KInCl4 (I-4)

KInCl4 was derived from NaInI4 (I-4) by replacing I by Cl, then replacing Na by K.

How was it computed?
We optimised the atoms and lattice with plane-wave r2SCAN in our DFT code, keeping the symmetry. We then ran G0W0@HSE06 (VASP) on the result.

Computing times, on virtual CPUs of a shared AMD EPYC server
Method | k-points | One run
r2SCAN (our DFT code) | 5×5×5 | 41 s on 1 CPU
r2SCAN (GPAW) | 5×5×5 | not given
MS2 (GPAW) | 5×5×5 | not given
HSE06 (our DFT code) | 5×5×5 | 84 s on 2 CPUs
DSH (VASP) | 3×3×3 | not given
G0W0@HSE06 (VASP) | 3×3×3 | not given
QSGW (VASP) | 2×2×2 | not given
RPA@r2SCAN (VASP) | n/a | not given
G0W0+BSE (VASP) | 5×5×5 | not given
One run is the wall time to compute the 6-atom cell from scratch, at fixed geometry with those k-points, plus any analysis of its bands, orbitals and charges, which differs between methods. One run of DSH (VASP) leaves out the run for its permittivity. The time of a method with +BSE in its name includes its semilocal bands and screening, but not the run whose gap it borrows. The RPA's time for a cell covers about twenty starts of its program, on the primitive cell and several k-meshes, which count as one run.

The cell's proportions changed by 30% as it relaxed. A machine-learned potential finds that this structure, once disturbed, distorts and gains at least 25 meV per atom. The G0W0@HSE06 gap is rough, as its basis and k-mesh aren't fully converged.

Where are the atoms?
The crystal is tetragonal (I-4). Its primitive cell in POSCAR format:
KInCl4
1.0
-4.024 4.024 3.0118
4.024 -4.024 3.0118
4.024 4.024 -3.0118
K In Cl
1 1 4
Direct
0 0 0
0.25 0.75 0.5
0.3276 0.7846 0.1606
0.2154 0.376 0.543
0.624 0.167 0.8394
0.833 0.6724 0.457

What is known of its stability?
At 0 K, r2SCAN finds it unstable, with imaginary vibration at the zone centre (down to 48i cm⁻¹). The RPA's numerical error is about 5 meV per atom in a crystal with a clear gap and 15 in one without, or at times three times that, so it doesn't resolve smaller differences. In RPA@r2SCAN (VASP), at the r2SCAN geometry, this crystal's formation energy from the elements is −1.608 eV/atom.

What does the calculation predict?
Property | Method and value
Band gap (eV) | r2SCAN gives 4.24, G0W0@HSE06 gives 6.94
Formation energy (eV/atom) | r2SCAN gives −1.649
Volume per atom (Å³) | r2SCAN gives 32.51
Harmonic-mean electron mass (m_e) | r2SCAN gives 0.663

In r2SCAN the gap is direct; the valence edge is mainly Cl p. In GPAW, r2SCAN gives a volume per atom of 31.35 Å³. QSGW tends to overestimate gaps. The self-consistent QSGW in the program VASP gives a band gap of 7.46 eV. AK13 in the program VASP disagrees on the harmonic-mean electron mass, giving 2.812 m_e. The hybrid HSE06 in our DFT code disagrees on the volume per atom, giving 38.43 Å³. Local-orbital LDA in the program CP2K has no result, as it relaxes the parent to another structure. Local-orbital optB88-vdW in the program SIESTA has no result, as it relaxes the parent to another structure. Excitons were added by the Bethe-Salpeter equation (G0W0+BSE, in VASP), on r2SCAN bands moved rigidly to the gap of G0W0@HSE06. In tests, such excitons' binding energies lay 10 to 90% above those of published calculations. The ions are held still. In a polar crystal their screening weakens the real binding, at times severalfold if it is well under 1 eV. The equation's k-mesh and limited bands can put its refractive index 5% off, or 10% near the absorption edge. Too narrow a borrowed gap puts the excitons too low by as much, and an index too high. In G0W0+BSE, the lowest direct exciton's binding energy is 1.55 eV, the lowest bright exciton's energy is 5.39 eV and the mean refractive index at 589 nm is 1.63. The binding energy counts from the smallest direct gap, and that exciton is bright.